Relaxed structures: TiVGe2Si2

In TiVGe2Si2, every V atom was replaced by Nb or Ta. Each began in the structure of TiVGe2Si2, and the atoms and the lattice relaxed within its symmetry.

TiVGe2Si2 (F222), relaxed in LDA (VASP):
{"group": "F222", "cell": {"a": 4.739, "b": 8.174, "c": 8.474}, "sites": [["Ge", "8i", 0.25, 0.0845, 0.25], ["Si", "8f", 0, 0.1635, 0], ["Ti", "4b", 0, 0, 0.5], ["V", "4d", 0.25, 0.25, 0.75]]}

TiNbGe2Si2 (F222), relaxed in r2SCAN (our DFT code):
{"group": "F222", "cell": {"a": 4.907, "b": 8.507, "c": 8.701}, "sites": [["Ge", "8i", 0.25, 0.088, 0.25], ["Nb", "4d", 0.25, 0.25, 0.75], ["Si", "8f", 0, 0.1541, 0], ["Ti", "4b", 0, 0, 0.5]]}

TiTaGe2Si2 (F222), relaxed in LDA (VASP):
{"group": "F222", "cell": {"a": 4.85, "b": 8.369, "c": 8.625}, "sites": [["Ge", "8i", 0.25, 0.0867, 0.25], ["Si", "8f", 0, 0.1561, 0], ["Ta", "4d", 0.25, 0.25, 0.75], ["Ti", "4b", 0, 0, 0.5]]}

TiNbGe2Si2 (F222), held on the lattice of TiVGe2Si2, relaxed in r2SCAN (our DFT code):
{"group": "F222", "cell": {"a": 4.786, "b": 8.293, "c": 8.548}, "sites": [["Ge", "8i", 0.25, 0.0873, 0.25], ["Nb", "4d", 0.25, 0.25, 0.75], ["Si", "8f", 0, 0.1554, 0], ["Ti", "4b", 0, 0, 0.5]]}

TiNbGe2Si2 (F222), held on the lattice of TiVGe2Si2, relaxed in PBEsol (GPAW):
{"group": "F222", "cell": {"a": 4.776, "b": 8.236, "c": 8.549}, "sites": [["Ge", "8i", 0.25, 0.0862, 0.25], ["Nb", "4d", 0.25, 0.25, 0.75], ["Si", "8f", 0, 0.1578, 0], ["Ti", "4b", 0, 0, 0.5]]}
